Relaxed structures: Mn2Fe2Ni3

The amount of Re in Mn2Fe2Ni3 was varied, by putting it in place of one Mn atom (next to 6 Mn and 6 Ni) in cells of 28 and 14 atoms. In each cell the atoms and the lattice relaxed.

Re substituting for Mn (next to 6 Mn and 6 Ni) in Mn2Fe2Ni3 (R3m), 12.5% Re, spin-polarized, relaxed in r2SCAN (doubtful):
{"group": "R3m", "cell": {"a": 5.172, "c": 43.322}, "sites": [["Fe", "3a", 0, 0, 0.2117], ["Fe", "3a", 0, 0, 0.9278], ["Fe", "9b", 0.1667, 0.3334, 0.261], ["Fe", "9b", 0.1668, 0.3335, 0.5451], ["Mn", "3a", 0, 0, 0.6439], ["Mn", "9b", 0.0011, 0.5006, 0.0721], ["Mn", "9b", 0.1667, 0.3334, 0.9774], ["Ni", "3a", 0, 0, 0.3578], ["Ni", "3a", 0, 0, 0.4999], ["Ni", "3a", 0, 0, 0.7859], ["Ni", "9b", 0.1667, 0.3334, 0.1201], ["Ni", "9b", 0.1668, 0.3336, 0.8328], ["Ni", "9b", 0.1681, 0.3362, 0.6914], ["Re", "3a", 0, 0, 0.0737]]}

Re substituting for Mn (next to 6 Mn and 6 Ni) in Mn2Fe2Ni3 (R3m), 12.5% Re, spin-polarized, relaxed in PBEsol (doubtful):
{"group": "R3m", "cell": {"a": 4.916, "c": 42.418}, "sites": [["Fe", "3a", 0, 0, 0.0701], ["Fe", "3a", 0, 0, 0.7859], ["Fe", "9b", 0.0011, 0.5005, 0.0707], ["Fe", "9b", 0.0013, 0.5007, 0.7851], ["Mn", "3a", 0, 0, 0.359], ["Mn", "9b", 0.0001, 0.5, 0.9285], ["Mn", "9b", 0.167, 0.334, 0.692], ["Ni", "3a", 0, 0, 0.2147], ["Ni", "3a", 0, 0, 0.4988], ["Ni", "3a", 0, 0, 0.6429], ["Ni", "9b", 0.0026, 0.5013, 0.2137], ["Ni", "9b", 0.1671, 0.3343, 0.8327], ["Ni", "9b", 0.1675, 0.3351, 0.9773], ["Re", "3a", 0, 0, 0.9285]]}

Re substituting for Mn (next to 6 Mn and 6 Ni) in Mn2Fe2Ni3 (R3m), 25% Re, spin-polarized, relaxed in r2SCAN:
14
Lattice="2.6102 0 0 -1.3051 -2.2605 0 0 -1.507 -28.7496" pbc="T T T"
Ni 0 -3.014 -26.793
Re 1.305 -2.26 -24.694
Ni 0 -1.507 -22.566
Mn 0 -3.014 -20.518
Fe 1.305 -2.26 -18.38
Fe 0 -1.507 -16.269
Ni 1.305 -0.753 -14.315
Ni 1.305 -2.26 -12.321
Mn 0 -1.507 -10.318
Ni 1.305 -0.753 -8.298
Mn 1.305 -2.26 -6.261
Fe 0 -1.507 -4.109
Fe 1.305 -0.753 -1.993
Ni 1.305 -2.26 -0.036

Re substituting for Mn (next to 6 Mn and 6 Ni) in Mn2Fe2Ni3 (R3m), 25% Re, spin-polarized, relaxed in PBEsol (doubtful):
14
Lattice="2.4912 0 0 -1.2456 -2.1575 0 0 -1.4383 -28.3015" pbc="T T T"
Ni 0 -2.877 -26.401
Re 1.246 -2.157 -24.264
Ni 0 -1.438 -22.093
Mn 0 -2.877 -20.05
Fe 1.246 -2.157 -18.165
Fe 0 -1.438 -16.086
Ni 1.246 -0.719 -14.096
Ni 1.246 -2.157 -12.067
Mn 0 -1.438 -10.111
Ni 1.246 -0.719 -8.121
Mn 1.246 -2.157 -6.072
Fe 0 -1.438 -4.192
Fe 1.246 -0.719 -2.115
Ni 1.246 -2.157 -0.126
